Computed properties of SrPO3 (I4/mmm)

SrPO3 was derived from SrBiO3 (C2/m) by replacing Bi by P.

Method
r2SCAN: meta-GGA DFT (VASP), gave the structure
HSE06: hybrid DFT (VASP), at the r2SCAN geometry
PBEsol: plane-wave DFT (VASP), relaxed for itself

Computing times, on virtual CPUs of a shared Intel Xeon server
Method | k-points | One run
r2SCAN (VASP) | 5×5×5 | 3.7 min on 1 CPU
PBEsol (VASP) | 5×5×5 | 63 s on 1 CPU
revM06 (VASP) | 3×3×3 | 4.5 min on 8 CPUs
HSE06 (VASP) | 3×3×3 | 4.5 min on 8 CPUs
HSE06+BSE (VASP) | 6×6×6 | 26 min on 16 CPUs
One run is the wall time to compute the 10-atom cell from scratch, at fixed geometry with those k-points, plus any analysis of its bands, orbitals and charges, which differs between methods. The time of a method with +BSE in its name includes its semilocal bands and screening, but not the run whose gap it borrows.

To within 0.02 Å, the relaxed crystal has the higher symmetry Fm-3m. A machine-learned potential finds that this structure, once disturbed, distorts and gains at least 513 meV per atom. In a test of crystals so near a higher symmetry, about one in twenty had stopped over 1 meV per atom short of its minimum. The formation energy's elemental references include orthorhombic P. Optical values are for the mean permittivity over polarisations, from direct transitions, broadened by 0.1 eV or more, and lack excitons, local fields and phonons. They have a k-mesh of their own (8×8×8), which can leave them a few per cent off. For HSE06 they come from the transitions of r2SCAN, all moved by the difference between the direct gaps, which can jump by a few tenths of an eV where that gap changes its k-point or its bands. The onset of absorption is not the band gap. In tests on known crystals, it was typically 23% too low in PBEsol and 8% too low in r2SCAN, but 9% too high with the hybrid HSE06.

Structure
The crystal is tetragonal (I4/mmm). Its primitive cell in extended XYZ format, in Å:
10
Lattice="4.6478 -2.6803 -0.0046 4.6478 2.6803 -0.0046 -3.0878 0 4.3824" pbc="T T T"
O 1.678 0 1.182
O 4.53 0 3.191
O 3.816 -1.236 1.176
O 2.392 1.236 3.197
O 2.392 -1.236 3.197
O 3.816 1.236 1.176
Sr 0.008 0 3.284
Sr 6.2 0 1.089
P 0 0 0
P 3.104 0 2.187

Stability
At 0 K, PBEsol finds it unstable, with imaginary vibration at the zone centre (down to 374i cm⁻¹).

Properties
Property | r2SCAN | HSE06 | PBEsol
Band gap (eV) | 1.41 | 2.15 | 1.14
Formation energy (eV/atom) | −2.214 | n/a | −2.197
Volume per atom (Å³) | 10.91 | n/a | 10.80
Onset of strong absorption (10 per μm), in eV | 2.66 | 3.48 | 2.37

In r2SCAN the gap is indirect; the valence edge is mainly O p and P s; the conduction edge is mainly P p and P s. revM06 typically makes a semiconductor's gap 1.3 eV too wide. The hybrid revM06 in the program VASP disagrees on the band gap, giving 4.02 eV. The machine-learned potential SevenNet-l3i5 has no result, as it relaxes the crystal to another structure. Excitons were added by the Bethe-Salpeter equation (HSE06+BSE, in VASP), on r2SCAN bands moved rigidly to the gap of HSE06. The equation's k-mesh and limited bands can put its refractive index 5% off, or 10% near the absorption edge. HSE06's gap is often 1 to 3 eV too narrow in a wide-gap crystal, and about 1 eV in a thin film, which puts the excitons too low by as much, and an index up to 15% too high. In HSE06+BSE, the mean refractive index at 589 nm is 2.55.